Relaxed structures: AuCu2Mg

In AuCu2Mg, every Mg atom was replaced by Li, Ag or Hg. Each began in the structure of AuCu2Mg, and the atoms and the lattice relaxed within its symmetry.

AuCu2Mg (I-4m2), relaxed in PBEsol (our DFT code):
{"group": "I-4m2", "cell": {"a": 3.832, "c": 7.724}, "sites": [["Au", "2b", 0, 0, 0.5], ["Cu", "2a", 0, 0, 0], ["Cu", "2c", 0, 0.5, 0.25], ["Mg", "2d", 0, 0.5, 0.75]]}

AuCu2Mg (I-4m2), relaxed in BEEF-vdW (VASP):
{"group": "I-4m2", "cell": {"a": 3.956, "c": 7.849}, "sites": [["Au", "2b", 0, 0, 0.5], ["Cu", "2a", 0, 0, 0], ["Cu", "2c", 0, 0.5, 0.25], ["Mg", "2d", 0, 0.5, 0.75]]}

AuCu2Mg (I-4m2), relaxed in r2SCAN+SOC (our DFT code):
{"group": "I-4m2", "cell": {"a": 3.853, "c": 7.716}, "sites": [["Au", "2b", 0, 0, 0.5], ["Cu", "2a", 0, 0, 0], ["Cu", "2c", 0, 0.5, 0.25], ["Mg", "2d", 0, 0.5, 0.75]]}

AuCu2Mg (I-4m2), relaxed in HSE06 (our DFT code):
{"group": "I-4m2", "cell": {"a": 3.922, "c": 7.698}, "sites": [["Au", "2b", 0, 0, 0.5], ["Cu", "2a", 0, 0, 0], ["Cu", "2c", 0, 0.5, 0.25], ["Mg", "2d", 0, 0.5, 0.75]]}

AuCu2Mg (I-4m2), relaxed in WC (SIESTA):
{"group": "I-4m2", "cell": {"a": 3.845, "c": 7.735}, "sites": [["Au", "2b", 0, 0, 0.5], ["Cu", "2a", 0, 0, 0], ["Cu", "2c", 0, 0.5, 0.25], ["Mg", "2d", 0, 0.5, 0.75]]}

AuCu2Li (I-4m2), relaxed in PBEsol (our DFT code):
{"group": "I-4m2", "cell": {"a": 3.725, "c": 7.438}, "sites": [["Au", "2b", 0, 0, 0.5], ["Cu", "2a", 0, 0, 0], ["Cu", "2c", 0, 0.5, 0.25], ["Li", "2d", 0, 0.5, 0.75]]}

AuCu2Li (started in I-4m2), relaxed in BEEF-vdW (VASP):
{"group": "F222", "cell": {"a": 5.458, "b": 5.459, "c": 7.561}, "sites": [["Au", "4b", 0, 0, 0.5], ["Cu", "4a", 0, 0, 0], ["Cu", "4c", 0.25, 0.25, 0.25], ["Li", "4d", 0.25, 0.25, 0.75]]}

AuCu2Li (I-4m2), relaxed in r2SCAN+SOC (our DFT code):
{"group": "I-4m2", "cell": {"a": 3.743, "c": 7.461}, "sites": [["Au", "2b", 0, 0, 0.5], ["Cu", "2a", 0, 0, 0], ["Cu", "2c", 0, 0.5, 0.25], ["Li", "2d", 0, 0.5, 0.75]]}

AuCu2Li (I-4m2), relaxed in HSE06 (our DFT code):
{"group": "I-4m2", "cell": {"a": 3.795, "c": 7.546}, "sites": [["Au", "2b", 0, 0, 0.5], ["Cu", "2a", 0, 0, 0], ["Cu", "2c", 0, 0.5, 0.25], ["Li", "2d", 0, 0.5, 0.75]]}

AuCu2Li (I-4m2), relaxed in WC (SIESTA):
{"group": "I-4m2", "cell": {"a": 3.748, "c": 7.385}, "sites": [["Au", "2b", 0, 0, 0.5], ["Cu", "2a", 0, 0, 0], ["Cu", "2c", 0, 0.5, 0.25], ["Li", "2d", 0, 0.5, 0.75]]}

AuCu2Ag (I-4m2), relaxed in PBEsol (our DFT code):
{"group": "I-4m2", "cell": {"a": 3.782, "c": 7.934}, "sites": [["Ag", "2d", 0, 0.5, 0.75], ["Au", "2b", 0, 0, 0.5], ["Cu", "2a", 0, 0, 0], ["Cu", "2c", 0, 0.5, 0.25]]}

AuCu2Ag (I-4m2), relaxed in BEEF-vdW (VASP):
{"group": "I-4m2", "cell": {"a": 3.904, "c": 8.165}, "sites": [["Ag", "2d", 0, 0.5, 0.75], ["Au", "2b", 0, 0, 0.5], ["Cu", "2a", 0, 0, 0], ["Cu", "2c", 0, 0.5, 0.25]]}

AuCu2Ag (I-4m2), relaxed in r2SCAN+SOC (our DFT code):
{"group": "I-4m2", "cell": {"a": 3.805, "c": 7.998}, "sites": [["Ag", "2d", 0, 0.5, 0.75], ["Au", "2b", 0, 0, 0.5], ["Cu", "2a", 0, 0, 0], ["Cu", "2c", 0, 0.5, 0.25]]}

AuCu2Ag (I-4m2), relaxed in HSE06 (our DFT code):
{"group": "I-4m2", "cell": {"a": 3.846, "c": 8.073}, "sites": [["Ag", "2d", 0, 0.5, 0.75], ["Au", "2b", 0, 0, 0.5], ["Cu", "2a", 0, 0, 0], ["Cu", "2c", 0, 0.5, 0.25]]}

AuCu2Ag (I-4m2), relaxed in WC (SIESTA):
{"group": "I-4m2", "cell": {"a": 3.784, "c": 7.993}, "sites": [["Ag", "2d", 0, 0.5, 0.75], ["Au", "2b", 0, 0, 0.5], ["Cu", "2a", 0, 0, 0], ["Cu", "2c", 0, 0.5, 0.25]]}

AuCu2Hg (I-4m2), unstable to distortion according to a learned potential, relaxed in PBEsol (our DFT code):
{"group": "I-4m2", "cell": {"a": 3.827, "c": 8.201}, "sites": [["Au", "2b", 0, 0, 0.5], ["Cu", "2a", 0, 0, 0], ["Cu", "2c", 0, 0.5, 0.25], ["Hg", "2d", 0, 0.5, 0.75]]}

AuCu2Hg (I-4m2), unstable to distortion according to a learned potential, relaxed in BEEF-vdW (VASP):
{"group": "I-4m2", "cell": {"a": 3.958, "c": 8.47}, "sites": [["Au", "2b", 0, 0, 0.5], ["Cu", "2a", 0, 0, 0], ["Cu", "2c", 0, 0.5, 0.25], ["Hg", "2d", 0, 0.5, 0.75]]}

AuCu2Hg (I-4m2), unstable to distortion according to a learned potential, relaxed in r2SCAN+SOC (our DFT code):
{"group": "I-4m2", "cell": {"a": 3.846, "c": 8.249}, "sites": [["Au", "2b", 0, 0, 0.5], ["Cu", "2a", 0, 0, 0], ["Cu", "2c", 0, 0.5, 0.25], ["Hg", "2d", 0, 0.5, 0.75]]}

AuCu2Hg (I-4m2), unstable to distortion according to a learned potential, relaxed in HSE06 (our DFT code):
{"group": "I-4m2", "cell": {"a": 3.906, "c": 8.23}, "sites": [["Au", "2b", 0, 0, 0.5], ["Cu", "2a", 0, 0, 0], ["Cu", "2c", 0, 0.5, 0.25], ["Hg", "2d", 0, 0.5, 0.75]]}

AuCu2Hg (I-4m2), unstable to distortion according to a learned potential, relaxed in WC (SIESTA):
{"group": "I-4m2", "cell": {"a": 3.829, "c": 8.241}, "sites": [["Au", "2b", 0, 0, 0.5], ["Cu", "2a", 0, 0, 0], ["Cu", "2c", 0, 0.5, 0.25], ["Hg", "2d", 0, 0.5, 0.75]]}

AuCu2Li (I-4m2), held on the lattice of AuCu2Mg, relaxed in r2SCAN (our DFT code) (doubtful):
{"group": "I-4m2", "cell": {"a": 3.855, "c": 7.743}, "sites": [["Au", "2b", 0, 0, 0.5], ["Cu", "2a", 0, 0, 0], ["Cu", "2c", 0, 0.5, 0.25], ["Li", "2d", 0, 0.5, 0.75]]}

AuCu2Li (started in I-4m2), held on the lattice of AuCu2Mg, relaxed in PBEsol (our DFT code):
{"group": "F222", "cell": {"a": 5.42, "b": 5.422, "c": 7.719}, "sites": [["Au", "4b", 0, 0, 0.5], ["Cu", "4a", 0, 0, 0], ["Cu", "4d", 0.25, 0.25, 0.75], ["Li", "4c", 0.25, 0.25, 0.25]]}

AuCu2Li (I-4m2), held on the lattice of AuCu2Mg, relaxed in BEEF-vdW (VASP):
{"group": "I-4m2", "cell": {"a": 3.956, "c": 7.85}, "sites": [["Au", "2b", 0, 0, 0.5], ["Cu", "2a", 0, 0, 0], ["Cu", "2c", 0, 0.5, 0.25], ["Li", "2d", 0, 0.5, 0.75]]}

AuCu2Li (I-4m2), held on the lattice of AuCu2Mg, relaxed in r2SCAN+SOC (our DFT code):
{"group": "I-4m2", "cell": {"a": 3.851, "c": 7.721}, "sites": [["Au", "2b", 0, 0, 0.5], ["Cu", "2a", 0, 0, 0], ["Cu", "2c", 0, 0.5, 0.25], ["Li", "2d", 0, 0.5, 0.75]]}

AuCu2Li (I-4m2), held on the lattice of AuCu2Mg, relaxed in HSE06 (our DFT code):
{"group": "I-4m2", "cell": {"a": 3.901, "c": 7.784}, "sites": [["Au", "2b", 0, 0, 0.5], ["Cu", "2a", 0, 0, 0], ["Cu", "2c", 0, 0.5, 0.25], ["Li", "2d", 0, 0.5, 0.75]]}

AuCu2Li (I-4m2), held on the lattice of AuCu2Mg, relaxed in WC (SIESTA):
{"group": "I-4m2", "cell": {"a": 3.847, "c": 7.729}, "sites": [["Au", "2b", 0, 0, 0.5], ["Cu", "2a", 0, 0, 0], ["Cu", "2c", 0, 0.5, 0.25], ["Li", "2d", 0, 0.5, 0.75]]}
